BaPbAl4S8 (P422)

This crystal was built from BaAl2S4 (P4/nbm) by replacing 50% of the Ba by Pb in an ordered pattern.

Method
The geometry is from HSE06 (VASP, 520 eV cutoff) under symmetry constraints. Single-point runs followed with revTPSS (VASP). Values from r2SCAN (VASP) and the machine-learned potential PET-MAD-S 1.6 follow a separate relaxation.

Computing times, on virtual CPUs of a shared Intel Xeon server
Method | k-points | One run
HSE06 (VASP) | 2×2×3 | 6.3 min on 6 CPUs
r2SCAN (VASP) | 4×4×5 | 4.3 min on 2 CPUs
revTPSS (VASP) | 4×4×5 | 8.9 min on 1 CPU
mBEEF (VASP) | 4×4×5 | 8.6 min on 1 CPU
r2SCAN0 (VASP) | 2×2×3 | 5.6 min on 4 CPUs
HSE06+BSE (VASP) | 3×3×4 | 18 min on 16 CPUs
PET-MAD-S 1.6 | n/a | under 1 s on 1 CPU
One run is the wall time to compute the 14-atom cell from scratch, at fixed geometry with those k-points, plus any analysis of its bands, orbitals and charges, which differs between methods. Semilocal runs correct the energies, forces and stresses of HSE06 (VASP) for a coarse k-mesh, and a single run's time leaves them out. The time of a method with +BSE in its name includes its semilocal bands and screening, but not the run whose gap it borrows.

Spin-orbit coupling is left out of the properties listed below, though the crystal holds Pb. The formation energy's elemental references include the S8 molecule. The HSE06 k-mesh is coarse, which can put its gap about 0.05 eV off.

Properties
Property | Method and value
Band gap (eV) | HSE06 gives 4.05, r2SCAN gives 3.44, revTPSS gives 3.27
Formation energy (eV/atom) | HSE06 gives −1.345, r2SCAN gives −1.434, PET-MAD-S 1.6 gives −1.447
Volume per atom (Å³) | HSE06 gives 24.45, r2SCAN gives 24.47, PET-MAD-S 1.6 gives 24.56
Bulk modulus (GPa) | PET-MAD-S 1.6 gives 38
Harmonic-mean electron mass (m_e) | r2SCAN gives 1.632
Harmonic-mean hole mass (m_e) | r2SCAN gives 1.83

In HSE06 the gap is indirect; the valence edge is mainly S p; the conduction edge is mainly Pb p. Excitons were added by the Bethe-Salpeter equation (HSE06+BSE, in VASP), on r2SCAN bands moved rigidly to the gap of HSE06. The equation's k-mesh and limited bands can put its refractive index 5% off, or 10% near the absorption edge. HSE06's gap is often 1 to 3 eV too narrow in a wide-gap crystal, and about 1 eV in a thin film, which puts the excitons too low by as much, and an index up to 15% too high. In HSE06+BSE, the mean refractive index at 589 nm is 2.51.

Stability
At 0 K, PET-MAD-S 1.6 finds no imaginary vibration in a supercell of 28 atoms. Its HSE06 energy of mixing from BaAl2S4 and PbAl2S4 in the P4/nbm structure is +5 meV/atom.

Structure
{"space_group": "P422 (No. 89)", "abc_angstrom": [7.611, 7.611, 5.909], "angles": [90, 90, 90], "sites": [["Al", "2e", 0, 0.5, 0], ["Al", "2f", 0, 0.5, 0.5], ["S", "8p", 0.1542, 0.3368, 0.2475], ["Pb", "1a", 0, 0, 0], ["Ba", "1c", 0.5, 0.5, 0]]}

Pb has 8 S at 3.18 Å.